Relaxed structures: Ti

In pure Ti, one Ti atom in 36 was replaced by Mg or Cd. All runs used one cell of 36 atoms, in which the atoms and the lattice relaxed.

Ti (P63/mmc), relaxed in BEEF-vdW (VASP):
{"group": "P6_3/mmc", "cell": {"a": 2.929, "c": 4.647}, "sites": [["Ti", "2d", "1/3", "2/3", 0.75]]}

Mg substituting for Ti in Ti (P63/mmc), 1 in 36, relaxed in r2SCAN (our DFT code):
{"group": "P-6m2", "cell": {"a": 8.816, "c": 9.293}, "sites": [["Mg", "1a", 0, 0, 0], ["Ti", "1b", 0, 0, 0.5], ["Ti", "1c", "1/3", "2/3", 0], ["Ti", "1d", "1/3", "2/3", 0.5], ["Ti", "1e", "2/3", "1/3", 0], ["Ti", "1f", "2/3", "1/3", 0.5], ["Ti", "6l", 0.3356, 0.0025, 0], ["Ti", "6m", 0.0003, 0.3338, 0.5], ["Ti", "6n", 0.1107, 0.5554, 0.2503], ["Ti", "6n", 0.1124, 0.2247, 0.2527], ["Ti", "6n", 0.4448, 0.2224, 0.2518]]}

Mg substituting for Ti in Ti (P63/mmc), 1 in 36, relaxed in PBEsol (our DFT code):
{"group": "P-6m2", "cell": {"a": 8.709, "c": 9.211}, "sites": [["Mg", "1a", 0, 0, 0], ["Ti", "1b", 0, 0, 0.5], ["Ti", "1c", "1/3", "2/3", 0], ["Ti", "1d", "1/3", "2/3", 0.5], ["Ti", "1e", "2/3", "1/3", 0], ["Ti", "1f", "2/3", "1/3", 0.5], ["Ti", "6l", 0.3359, 0.002, 0], ["Ti", "6m", 0.0002, 0.3336, 0.5], ["Ti", "6n", 0.1105, 0.5553, 0.2504], ["Ti", "6n", 0.1127, 0.2253, 0.2529], ["Ti", "6n", 0.4446, 0.2223, 0.2519]]}

Mg substituting for Ti in Ti (P63/mmc), 1 in 36, relaxed in BEEF-vdW (VASP):
{"group": "P-6m2", "cell": {"a": 8.798, "c": 9.312}, "sites": [["Mg", "1a", 0, 0, 0], ["Ti", "1b", 0, 0, 0.5], ["Ti", "1c", "1/3", "2/3", 0], ["Ti", "1d", "1/3", "2/3", 0.5], ["Ti", "1e", "2/3", "1/3", 0], ["Ti", "1f", "2/3", "1/3", 0.5], ["Ti", "6l", 0.3357, 0.002, 0], ["Ti", "6m", 0.0001, 0.3336, 0.5], ["Ti", "6n", 0.1107, 0.5553, 0.2504], ["Ti", "6n", 0.1125, 0.225, 0.2527], ["Ti", "6n", 0.4448, 0.2224, 0.2516]]}

Cd substituting for Ti in Ti (P63/mmc), 1 in 36, relaxed in r2SCAN (our DFT code):
{"group": "P-6m2", "cell": {"a": 8.806, "c": 9.312}, "sites": [["Cd", "1a", 0, 0, 0], ["Ti", "1b", 0, 0, 0.5], ["Ti", "1c", "1/3", "2/3", 0], ["Ti", "1d", "1/3", "2/3", 0.5], ["Ti", "1e", "2/3", "1/3", 0], ["Ti", "1f", "2/3", "1/3", 0.5], ["Ti", "6l", 0.336, 0.0037, 0], ["Ti", "6m", 0.0003, 0.3341, 0.5], ["Ti", "6n", 0.1107, 0.5553, 0.2501], ["Ti", "6n", 0.1121, 0.2242, 0.2536], ["Ti", "6n", 0.4461, 0.223, 0.2528]]}

Cd substituting for Ti in Ti (P63/mmc), 1 in 36, relaxed in PBEsol (our DFT code):
{"group": "P-6m2", "cell": {"a": 8.701, "c": 9.224}, "sites": [["Cd", "1a", 0, 0, 0], ["Ti", "1b", 0, 0, 0.5], ["Ti", "1c", "1/3", "2/3", 0], ["Ti", "1d", "1/3", "2/3", 0.5], ["Ti", "1e", "2/3", "1/3", 0], ["Ti", "1f", "2/3", "1/3", 0.5], ["Ti", "6l", 0.336, 0.0035, 0], ["Ti", "6m", 0.0003, 0.334, 0.5], ["Ti", "6n", 0.1105, 0.5553, 0.2499], ["Ti", "6n", 0.1123, 0.2246, 0.2535], ["Ti", "6n", 0.4459, 0.223, 0.2526]]}

Cd substituting for Ti in Ti (P63/mmc), 1 in 36, relaxed in BEEF-vdW (VASP):
{"group": "P-6m2", "cell": {"a": 8.793, "c": 9.334}, "sites": [["Cd", "1a", 0, 0, 0], ["Ti", "1b", 0, 0, 0.5], ["Ti", "1c", "1/3", "2/3", 0], ["Ti", "1d", "1/3", "2/3", 0.5], ["Ti", "1e", "2/3", "1/3", 0], ["Ti", "1f", "2/3", "1/3", 0.5], ["Ti", "6l", 0.337, 0.0031, 0], ["Ti", "6m", 0, 0.3339, 0.5], ["Ti", "6n", 0.1106, 0.5553, 0.2504], ["Ti", "6n", 0.1127, 0.2254, 0.2542], ["Ti", "6n", 0.4459, 0.223, 0.2525]]}
